Relaxed structures: Pb2CdSe2Te

In Pb2CdSe2Te, every Cd atom was replaced by Zn or Hg. Each began in the structure of Pb2CdSe2Te, and the atoms and the lattice relaxed within its symmetry.

Pb2CdSe2Te (P-3m1), relaxed in LDA (VASP):
{"group": "P-3m1", "cell": {"a": 4.247, "c": 10.391}, "sites": [["Cd", "1a", 0, 0, 0], ["Pb", "2d", "1/3", "2/3", 0.6902], ["Se", "2d", "1/3", "2/3", 0.1393], ["Te", "1b", 0, 0, 0.5]]}

Pb2CdSe2Te (P-3m1), relaxed in rSCAN (VASP):
{"group": "P-3m1", "cell": {"a": 4.329, "c": 10.623}, "sites": [["Cd", "1a", 0, 0, 0], ["Pb", "2d", "1/3", "2/3", 0.6895], ["Se", "2d", "1/3", "2/3", 0.141], ["Te", "1b", 0, 0, 0.5]]}

Pb2CdSe2Te (P-3m1), relaxed in r2SCAN-L (VASP):
{"group": "P-3m1", "cell": {"a": 4.346, "c": 10.672}, "sites": [["Cd", "1a", 0, 0, 0], ["Pb", "2d", "1/3", "2/3", 0.6894], ["Se", "2d", "1/3", "2/3", 0.1404], ["Te", "1b", 0, 0, 0.5]]}

Pb2CdSe2Te (P-3m1), relaxed in CAM-B3LYP+SOC (our DFT code):
{"group": "P-3m1", "cell": {"a": 4.353, "c": 10.723}, "sites": [["Cd", "1a", 0, 0, 0], ["Pb", "2d", "1/3", "2/3", 0.6889], ["Se", "2d", "1/3", "2/3", 0.14], ["Te", "1b", 0, 0, 0.5]]}

Pb2ZnSe2Te (P-3m1), unstable to distortion according to a learned potential, relaxed in r2SCAN (our DFT code):
{"group": "P-3m1", "cell": {"a": 4.223, "c": 10.579}, "sites": [["Pb", "2d", "1/3", "2/3", 0.6948], ["Se", "2d", "1/3", "2/3", 0.1283], ["Te", "1b", 0, 0, 0.5], ["Zn", "1a", 0, 0, 0]]}

Pb2ZnSe2Te (P-3m1), unstable to distortion according to a learned potential, relaxed in PBEsol (our DFT code):
{"group": "P-3m1", "cell": {"a": 4.174, "c": 10.435}, "sites": [["Pb", "2d", "1/3", "2/3", 0.6955], ["Se", "2d", "1/3", "2/3", 0.127], ["Te", "1b", 0, 0, 0.5], ["Zn", "1a", 0, 0, 0]]}

Pb2ZnSe2Te (P-3m1), unstable to distortion according to a learned potential, relaxed in LDA (VASP):
{"group": "P-3m1", "cell": {"a": 4.135, "c": 10.357}, "sites": [["Pb", "2d", "1/3", "2/3", 0.6958], ["Se", "2d", "1/3", "2/3", 0.1265], ["Te", "1b", 0, 0, 0.5], ["Zn", "1a", 0, 0, 0]]}

Pb2ZnSe2Te (P-3m1), unstable to distortion according to a learned potential, relaxed in r2SCAN-L (VASP):
{"group": "P-3m1", "cell": {"a": 4.234, "c": 10.621}, "sites": [["Pb", "2d", "1/3", "2/3", 0.6949], ["Se", "2d", "1/3", "2/3", 0.128], ["Te", "1b", 0, 0, 0.5], ["Zn", "1a", 0, 0, 0]]}

Pb2HgSe2Te (P-3m1), unstable to distortion according to a learned potential, relaxed in r2SCAN (our DFT code):
{"group": "P-3m1", "cell": {"a": 4.366, "c": 10.548}, "sites": [["Hg", "1a", 0, 0, 0], ["Pb", "2d", "1/3", "2/3", 0.69], ["Se", "2d", "1/3", "2/3", 0.1445], ["Te", "1b", 0, 0, 0.5]]}

Pb2HgSe2Te (P-3m1), unstable to distortion according to a learned potential, relaxed in PBEsol (our DFT code):
{"group": "P-3m1", "cell": {"a": 4.311, "c": 10.406}, "sites": [["Hg", "1a", 0, 0, 0], ["Pb", "2d", "1/3", "2/3", 0.6905], ["Se", "2d", "1/3", "2/3", 0.1432], ["Te", "1b", 0, 0, 0.5]]}

Pb2HgSe2Te (P-3m1), unstable to distortion according to a learned potential, relaxed in LDA (VASP):
{"group": "P-3m1", "cell": {"a": 4.276, "c": 10.32}, "sites": [["Hg", "1a", 0, 0, 0], ["Pb", "2d", "1/3", "2/3", 0.6905], ["Se", "2d", "1/3", "2/3", 0.1433], ["Te", "1b", 0, 0, 0.5]]}

Pb2HgSe2Te (P-3m1), unstable to distortion according to a learned potential, relaxed in rSCAN (VASP):
{"group": "P-3m1", "cell": {"a": 4.366, "c": 10.538}, "sites": [["Hg", "1a", 0, 0, 0], ["Pb", "2d", "1/3", "2/3", 0.69], ["Se", "2d", "1/3", "2/3", 0.1455], ["Te", "1b", 0, 0, 0.5]]}

Pb2HgSe2Te (P-3m1), unstable to distortion according to a learned potential, relaxed in r2SCAN-L (VASP):
{"group": "P-3m1", "cell": {"a": 4.393, "c": 10.588}, "sites": [["Hg", "1a", 0, 0, 0], ["Pb", "2d", "1/3", "2/3", 0.6895], ["Se", "2d", "1/3", "2/3", 0.146], ["Te", "1b", 0, 0, 0.5]]}

Pb2HgSe2Te (P-3m1), unstable to distortion according to a learned potential, relaxed in CAM-B3LYP+SOC (our DFT code):
{"group": "P-3m1", "cell": {"a": 4.38, "c": 10.653}, "sites": [["Hg", "1a", 0, 0, 0], ["Pb", "2d", "1/3", "2/3", 0.6892], ["Se", "2d", "1/3", "2/3", 0.1419], ["Te", "1b", 0, 0, 0.5]]}

Pb2ZnSe2Te (P-3m1), held on the lattice of Pb2CdSe2Te, relaxed in r2SCAN (our DFT code):
{"group": "P-3m1", "cell": {"a": 4.332, "c": 10.636}, "sites": [["Pb", "2d", "1/3", "2/3", 0.6945], ["Se", "2d", "1/3", "2/3", 0.1292], ["Te", "1b", 0, 0, 0.5], ["Zn", "1a", 0, 0, 0]]}

Pb2ZnSe2Te (P-3m1), held on the lattice of Pb2CdSe2Te, relaxed in PBEsol (our DFT code):
{"group": "P-3m1", "cell": {"a": 4.285, "c": 10.475}, "sites": [["Pb", "2d", "1/3", "2/3", 0.6951], ["Se", "2d", "1/3", "2/3", 0.1278], ["Te", "1b", 0, 0, 0.5], ["Zn", "1a", 0, 0, 0]]}

Pb2ZnSe2Te (P-3m1), held on the lattice of Pb2CdSe2Te, relaxed in LDA (VASP):
{"group": "P-3m1", "cell": {"a": 4.251, "c": 10.375}, "sites": [["Pb", "2d", "1/3", "2/3", 0.6955], ["Se", "2d", "1/3", "2/3", 0.1274], ["Te", "1b", 0, 0, 0.5], ["Zn", "1a", 0, 0, 0]]}

Pb2ZnSe2Te (P-3m1), held on the lattice of Pb2CdSe2Te, relaxed in r2SCAN-L (VASP):
{"group": "P-3m1", "cell": {"a": 4.347, "c": 10.667}, "sites": [["Pb", "2d", "1/3", "2/3", 0.6946], ["Se", "2d", "1/3", "2/3", 0.129], ["Te", "1b", 0, 0, 0.5], ["Zn", "1a", 0, 0, 0]]}
